Crystal record: Sc6AlGa3N10 (Amm2)

This crystal was derived from Sc3In2N5 (I4/mmm; itself made from ScN by substitution) by replacing In by Ga, then replacing 25% of the Ga by Al in an ordered pattern.

Method
We optimised the atoms and lattice with plane-wave r2SCAN in our DFT code, keeping the symmetry. We then ran mBJ (VASP) on the result. For comparison we relaxed it with PBE (our DFT code).

Computing times, on virtual CPUs of a shared Intel Xeon (Granite Rapids) server
Method | k-points | One run
r2SCAN (our DFT code) | 5×5×5 | 4.1 min on 1 CPU
r2SCAN (VASP) | 5×5×5 | not given
PBE (our DFT code) | 5×5×5 | 2.8 min on 1 CPU
mBJ (VASP) | 5×5×5 | not given
One run is the wall time to compute the 20-atom cell from scratch, at fixed geometry with those k-points, plus any analysis of its bands, orbitals and charges, which differs between methods.

Structure
Orthorhombic, Amm2 (No. 38), with a = 4.402 Å, b = 4.402 Å, c = 21.891 Å
N 2b (1/2, 0, 0.1941), 2a (0, 0, 0.6981), 2a (0, 0, 0.0994), 2b (1/2, 0, 0.5994), 2a (0, 0, 0.4993), 2b (1/2, 0, 0.0049), 2b (1/2, 0, 0.4008), 2a (0, 0, 0.9010), 2a (0, 0, 0.3019), 2b (1/2, 0, 0.8023)
Sc 2b (1/2, 0, 0.3022), 2a (0, 0, 0.8020), 2a (0, 0, 0.1968), 2b (1/2, 0, 0.6966), 2a (0, 0, 0.0007), 2b (1/2, 0, 0.5007)
Al 2b (1/2, 0, 0.0992)
Ga 2a (0, 0, 0.5997), 2a (0, 0, 0.4009), 2b (1/2, 0, 0.9003)

Stability
At 0 K, the machine-learned potential PET-OMAD-S finds no imaginary vibration in a supercell of 80 atoms.

Properties
Method | Band gap (eV) | Formation energy (eV/atom) | Volume per atom (Å³) | Harmonic-mean electron mass (m_e)
r2SCAN | 0.80 | −1.421 | 10.60 | 0.292
mBJ | 1.42 | n/a | n/a | 0.398
PBE | 0.44 | −1.166 | 10.80 | 0.259

In r2SCAN the gap is direct in this ordered cell; the valence edge is mainly N p; the conduction edge is mainly Sc d.